Relaxed structures: HfSnS4

Films of HfSnS4 with (110) faces were cut to different thicknesses. Each has the bulk's composition, and bare surfaces. Indices refer to the conventional cell of the ordered crystal (Imma). On the cubic axes of the simpler crystal in which Sn and Hf aren't told apart, (110) is of the type {100}. The in-plane lattice was held at the bulk's, and all atoms relaxed.

The (110) surface of HfSnS4 (Imma), 5.2 Å film, relaxed in PBE (VASP):
12
Lattice="7.4418 0 0 -0.13 7.4407 0 0 0 15.7211" pbc="T T F"
S 5.857 5.879 6.067
S 1.596 1.908 6.412
S 5.532 2.297 6.478
S 1.903 5.395 6.67
Sn 0.265 7.172 6.826
Hf 7.3 3.986 6.875
Hf 5.411 2.063 8.846
Sn 2.232 1.601 8.895
S 3.907 7.435 9.051
S 7.068 3.86 9.243
S 0.077 0.362 9.31
S 3.492 3.472 9.654

The (110) surface of HfSnS4 (Imma), 7.8 Å film, relaxed in PBE (VASP):
18
Lattice="7.4418 0 0 -0.13 7.4407 0 0 0 18.3288" pbc="T T F"
S 5.923 5.799 6.179
S 1.951 5.237 6.394
S 1.702 1.873 6.482
S 5.629 2.131 6.682
Hf 7.333 3.847 6.813
Sn 0.431 7.087 6.793
S 3.832 0.097 9.071
S 3.7 3.749 9.111
S 0.11 0.128 9.218
Sn 1.905 1.939 9.164
Hf 5.626 1.939 9.164
S -0.022 3.78 9.258
Hf 3.919 0.03 11.516
Sn 3.249 4.231 11.536
S 5.623 1.746 11.647
S 2.109 2.004 11.847
S 1.729 6.081 11.935
S 5.198 5.519 12.15

The (110) surface of HfSnS4 (Imma), 10.4 Å film, relaxed in PBE (VASP):
24
Lattice="7.4418 0 0 -0.13 7.4407 0 0 0 20.9366" pbc="T T F"
S 5.925 5.836 6.123
S 1.649 1.879 6.484
S 1.946 5.258 6.485
S 5.533 2.19 6.603
Hf 7.311 3.868 6.783
Sn 0.404 7.093 6.854
Hf 5.47 1.929 9.02
S 0.013 0.215 9.246
Sn 1.867 2.025 9.177
S 3.695 3.824 9.191
S 7.325 3.791 9.199
S 3.718 0.167 9.26
S 1.905 2.002 11.745
S 5.561 2.043 11.677
S 5.449 5.747 11.69
S 1.871 5.814 11.738
Sn 3.672 3.861 11.759
Hf 3.831 0.261 11.917
Sn 6.021 5.235 14.082
Hf 1.794 5.827 14.153
S 3.571 0.193 14.334
S 0.441 3.726 14.452
S 3.814 4.082 14.453
S 7.244 7.178 14.813
